Relaxed structures: Sn3Ge7

In Sn3Ge7, every Sn atom was replaced by Si or Pb. Each began in the structure of Sn3Ge7, and the atoms and the lattice relaxed within its symmetry.

Pb3Ge7 (Cm), held on the lattice of Sn3Ge7, relaxed in PBE (GPAW):
{"group": "Cm", "cell": {"a": 14.096, "b": 4.25, "c": 10.49, "beta": 119.24}, "sites": [["Ge", "2a", 0.1058, 0.5, 0.4307], ["Ge", "2a", 0.1817, 0, 0.7766], ["Ge", "2a", 0.2026, 0, 0.5556], ["Ge", "2a", 0.3249, 0.5, 0.2293], ["Ge", "2a", 0.391, 0, 0.5862], ["Ge", "2a", 0.4105, 0, 0.3625], ["Ge", "2a", 0.4878, 0.5, 0.7089], ["Pb", "2a", 0.1188, 0.5, 0.1819], ["Pb", "2a", 0.2809, 0.5, 0.947], ["Pb", "2a", 0.496, 0.5, 0.9713]]}
